Relaxed structures: Rh4Co

Films of Rh4Co with (001) faces were cut to different thicknesses. Each has the bulk's composition, and bare surfaces. Indices refer to the conventional cell of the ordered crystal (C2/m). On the cubic axes of the simpler crystal in which Co and Rh aren't told apart, (001) is of the type {311}. The in-plane lattice was held at the bulk's, and all atoms relaxed.

The (001) surface of Rh4Co (C2/m), 5.6 Å film, spin-polarized, relaxed in r2SCAN (VASP):
5
Lattice="2.6697 0 0 -1.3348 4.4095 0 0 0 17.4056" pbc="T T F"
Rh 1.335 2.861 6.595
Rh 0 0.829 7.548
Co 0 3.251 8.703
Rh 1.335 1.265 9.858
Rh 1.335 3.641 10.811

The (001) surface of Rh4Co (C2/m), 5.6 Å film, spin-polarized, relaxed in PBEsol (VASP):
5
Lattice="2.65 0 0 -1.325 4.3722 0 0 0 17.4056" pbc="T T F"
Rh 1.325 2.812 6.654
Rh 0 0.801 7.571
Co 0 3.224 8.703
Rh 1.325 1.275 9.835
Rh 1.325 3.636 10.752

The (001) surface of Rh4Co (C2/m), 11.2 Å film, spin-polarized, relaxed in r2SCAN (VASP):
10
Lattice="2.6697 0 0 -1.3348 4.4095 0 0 0 22.9981" pbc="T T F"
Rh 1.335 2.869 6.605
Rh 0 0.83 7.483
Co 0 3.264 8.7
Rh 1.335 1.27 9.742
Rh 1.335 3.667 10.934
Rh 0 1.677 12.064
Rh 0 4.075 13.256
Co 1.335 2.081 14.298
Rh 0 0.105 15.515
Rh 0 2.476 16.393

The (001) surface of Rh4Co (C2/m), 16.8 Å film, spin-polarized, relaxed in r2SCAN (VASP):
15
Lattice="2.6697 0 0 -1.3348 4.4095 0 0 0 28.5906" pbc="T T F"
Rh 1.335 2.864 6.571
Rh 0 0.827 7.455
Co 0 3.265 8.662
Rh 1.335 1.274 9.71
Rh 1.335 3.674 10.888
Rh 0 1.694 12.045
Rh 0 4.078 13.197
Co 1.335 2.093 14.295
Rh 0 0.108 15.393
Rh 0 2.493 16.546
Rh 1.335 0.513 17.703
Rh 1.335 2.912 18.881
Co 0 0.922 19.928
Rh 0 3.36 21.135
Rh 1.335 1.323 22.02

The (001) surface of Rh4Co (C2/m), 16.8 Å film, spin-polarized, relaxed in PBEsol (VASP):
15
Lattice="2.65 0 0 -1.325 4.3722 0 0 0 28.5906" pbc="T T F"
Rh 1.325 2.814 6.692
Rh 0 0.802 7.551
Co 0 3.253 8.75
Rh 1.325 1.263 9.78
Rh 1.325 3.642 10.922
Rh 0 1.666 12.077
Rh 0 4.03 13.213
Co 1.325 2.076 14.295
Rh 0 0.121 15.377
Rh 0 2.485 16.513
Rh 1.325 0.51 17.668
Rh 1.325 2.888 18.811
Co 0 0.898 19.841
Rh 0 3.349 21.04
Rh 1.325 1.337 21.898
